Crystal record: MoTaNbAlC3 (Pm)

This crystal was built from TiNb2AlC3 (R3m; itself made from Nb4C3 by substitution) by replacing Ti by Mo, then replacing 50% of the Nb by Ta in an ordered pattern.

How was it computed?
The geometry is from r2SCAN (VASP, 520 eV cutoff) under symmetry constraints. Values from PBEsol (VASP) and the machine-learned potential PET-MAD-S 1.6 follow a separate relaxation.

Computing times, on virtual CPUs of a shared Intel Xeon server
Method | k-points | One run
r2SCAN (VASP) | 11×7×4 | not given
r2SCAN (GPAW) | 11×7×4 | 8.1 min on 8 CPUs
PBEsol (VASP) | 11×7×4 | not given
PET-MAD-S 1.6 | n/a | under 1 s on 1 CPU
One run is the wall time to compute the 14-atom cell from scratch, at fixed geometry with those k-points, plus any analysis of its bands, orbitals and charges, which differs between methods.

The formation energy's elemental references include diamond-cubic C. The density of states is a broadened average over interpolated bands, and can be 20% or more from the value at the Fermi level itself. The k-mesh alone can make changes of about 3% in the density of states, so its trend here is hardly resolved.

What does the calculation predict?
Property | Method and value
Formation energy (eV/atom) | r2SCAN gives −0.289, PBEsol gives −0.239, PET-MAD-S 1.6 gives −0.277
Volume per atom (Å³) | r2SCAN gives 11.64, PBEsol gives 11.46, PET-MAD-S 1.6 gives 11.55
Density of states within 0.4 eV of E_F (states/eV per atom) | r2SCAN gives 0.35, PBEsol gives 0.36

It has no band gap in r2SCAN.

What is known of its stability?
At 0 K, PET-MAD-S 1.6 finds it unstable against strain.

Where are the atoms?
The crystal is monoclinic (Pm). Its primitive cell in POSCAR format:
MoTaNbAlC3
1.0
-1.5524 -2.6888 0
-4.657 2.6887 0
1.5524 -0.8963 -9.7604
C Al Mo Nb Ta
6 2 2 2 2
Direct
0 0.753 0.2597
0.5 0.2538 0.2594
0 0.9979 0.9898
0.5 0.496 0.9907
0 0.2461 0.7376
0.5 0.7442 0.736
0.5 0.125 0.8744
0 0.6249 0.8747
0 0.8782 0.6322
0.5 0.3752 0.6318
0.5 0.8753 0.1252
0.5 0.6287 0.382
0 0.3752 0.125
0 0.1263 0.3816